Relaxed structures: CaV2O6

In CaV2O6, every Ca atom was replaced by Mg, Sr or Cd. Each began in the structure of CaV2O6, and the atoms and the lattice relaxed within its symmetry.

CaV2O6 (Fm-3m), unstable to distortion according to a learned potential, relaxed in r2SCAN (VASP):
{"group": "Fm-3m", "cell": {"a": 7.409}, "sites": [["Ca", "4b", 0, 0, 0.5], ["O", "24d", 0, 0.25, 0.25], ["V", "8c", 0.25, 0.25, 0.25]]}

CaV2O6 (Fm-3m), unstable to distortion according to a learned potential, relaxed in PBE (ABINIT):
{"group": "Fm-3m", "cell": {"a": 7.46}, "sites": [["Ca", "4b", 0, 0, 0.5], ["O", "24d", 0, 0.25, 0.25], ["V", "8c", 0.25, 0.25, 0.25]]}

MgV2O6 (Fm-3m), unstable to distortion according to a learned potential, relaxed in r2SCAN (VASP):
{"group": "Fm-3m", "cell": {"a": 7.348}, "sites": [["Mg", "4b", 0, 0, 0.5], ["O", "24d", 0, 0.25, 0.25], ["V", "8c", 0.25, 0.25, 0.25]]}

MgV2O6 (Fm-3m), unstable to distortion according to a learned potential, relaxed in PBE (ABINIT):
{"group": "Fm-3m", "cell": {"a": 7.401}, "sites": [["Mg", "4b", 0, 0, 0.5], ["O", "24d", 0, 0.25, 0.25], ["V", "8c", 0.25, 0.25, 0.25]]}

SrV2O6 (Fm-3m), unstable to distortion according to a learned potential, relaxed in PBE (ABINIT):
{"group": "Fm-3m", "cell": {"a": 7.528}, "sites": [["O", "24d", 0, 0.25, 0.25], ["Sr", "4b", 0, 0, 0.5], ["V", "8c", 0.25, 0.25, 0.25]]}

CdV2O6 (Fm-3m), unstable to distortion according to a learned potential, relaxed in PBE (ABINIT):
{"group": "Fm-3m", "cell": {"a": 7.461}, "sites": [["Cd", "4b", 0, 0, 0.5], ["O", "24d", 0, 0.25, 0.25], ["V", "8c", 0.25, 0.25, 0.25]]}

SrV2O6 (Fm-3m), held on the lattice of CaV2O6, relaxed in r2SCAN (VASP):
{"group": "Fm-3m", "cell": {"a": 7.409}, "sites": [["O", "24d", 0, 0.25, 0.25], ["Sr", "4b", 0, 0, 0.5], ["V", "8c", 0.25, 0.25, 0.25]]}

SrV2O6 (Fm-3m), held on the lattice of CaV2O6, relaxed in PBE (ABINIT):
{"group": "Fm-3m", "cell": {"a": 7.46}, "sites": [["O", "24d", 0, 0.25, 0.25], ["Sr", "4b", 0, 0, 0.5], ["V", "8c", 0.25, 0.25, 0.25]]}
